Relaxed structures: ScGaO3

Films of ScGaO3 with (11-20) faces were cut to different thicknesses. Each has the bulk's composition, and bare surfaces. The in-plane lattice was held at the bulk's, and all atoms relaxed.

The (11-20) surface of ScGaO3 (R-3), 5.2 Å film, relaxed in PBE (VASP):
20
Lattice="7.6255 0 0 -0.4784 5.538 0 0 0 17.6756" pbc="T T F"
O 1.614 2.969 6.63
O 6.719 0.858 6.818
O 4.127 4.776 6.891
Sc 0.946 1.405 7.52
Sc 6.132 4.475 7.479
Ga 2.445 4.255 7.639
Ga 4.873 1.003 7.656
O 2.987 0.795 8.17
O 0.372 4.766 8.243
O 5.41 2.72 8.419
O 5.789 0.049 9.256
O 2.723 3.541 9.433
O 0.586 1.974 9.506
Ga 6.326 1.766 10.019
Ga 0.65 4.052 10.037
Sc 2.628 1.364 10.155
Sc 4.588 3.832 10.197
O 6.594 3.531 10.785
O 4.48 1.911 10.858
O 1.481 5.338 11.046

The (11-20) surface of ScGaO3 (R-3), 7.8 Å film, relaxed in PBE (VASP):
30
Lattice="7.6255 0 0 -0.4784 5.538 0 0 0 20.2857" pbc="T T F"
O 1.497 3.142 6.639
O 6.732 0.892 6.77
O 4.112 4.89 6.862
Sc 0.92 1.479 7.444
Sc 6.125 4.502 7.459
Ga 2.436 4.399 7.594
Ga 4.91 1.098 7.679
O 2.956 0.916 8.14
O 0.316 4.871 8.346
O 5.379 2.796 8.425
O 5.78 0.068 9.203
O 0.532 2.045 9.4
O 2.695 3.683 9.401
Ga 0.684 3.991 10.002
Sc 2.542 1.616 10.112
Sc 4.605 3.922 10.173
Ga 6.463 1.547 10.284
O 4.452 1.855 10.885
O 6.615 3.493 10.886
O 1.367 5.47 11.083
O 6.832 0.667 11.94
O 1.769 2.742 11.861
O 4.191 4.622 12.146
Ga 2.237 4.44 12.606
Ga 4.712 1.139 12.692
Sc 1.023 1.036 12.827
Sc 6.228 4.059 12.841
O 3.035 0.648 13.424
O 0.415 4.646 13.516
O 5.651 2.396 13.646

The (11-20) surface of ScGaO3 (R-3), 10.4 Å film, relaxed in PBE (VASP):
40
Lattice="7.6255 0 0 -0.4784 5.538 0 0 0 22.8958" pbc="T T F"
O 1.35 3.211 6.636
O 6.751 0.824 6.764
O 4.134 4.8 6.911
Sc 0.906 1.497 7.443
Sc 6.219 4.464 7.518
Ga 2.399 4.401 7.583
Ga 4.93 1.031 7.66
O 2.962 0.937 8.07
O 0.346 4.914 8.447
O 5.45 2.72 8.475
O 5.779 0.073 9.214
O 0.525 2.061 9.388
O 2.689 3.672 9.359
Sc 2.532 1.566 10.084
Sc 4.561 3.928 10.135
Ga 0.754 3.991 10.116
Ga 6.415 1.65 10.196
O 4.419 1.897 10.932
O 6.591 3.595 10.889
O 1.392 5.508 11.181
O 1.703 2.799 11.715
O 6.78 0.872 11.964
O 4.129 4.712 12.007
Ga 4.785 1.119 12.699
Sc 1.041 1.203 12.812
Ga 2.341 4.316 12.78
Sc 6.16 4.379 12.76
O 3.048 0.708 13.508
O 0.406 4.635 13.537
O 5.42 2.696 13.682
O 5.749 0.049 14.42
O 2.749 3.393 14.449
O 0.612 1.832 14.826
Ga 6.269 1.738 15.235
Ga 0.696 3.906 15.313
Sc 4.502 3.843 15.378
Sc 2.668 1.272 15.453
O 6.587 3.507 15.985
O 4.448 1.945 16.132
O 1.745 5.096 16.259
